Relaxed structures: Mn2NiGaN

In Mn2NiGaN, every Mn atom was replaced by V or Co. Each began in the structure of Mn2NiGaN, and the atoms and the lattice relaxed within its symmetry.

V2NiGaN (P4/mmm), held on the lattice of Mn2NiGaN, spin-polarized, relaxed in PBEsol (VASP):
{"group": "P4/mmm", "cell": {"a": 3.713, "c": 3.821}, "sites": [["Ga", "1a", 0, 0, 0], ["N", "1d", 0.5, 0.5, 0.5], ["Ni", "1c", 0.5, 0.5, 0], ["V", "2e", 0, 0.5, 0.5]]}
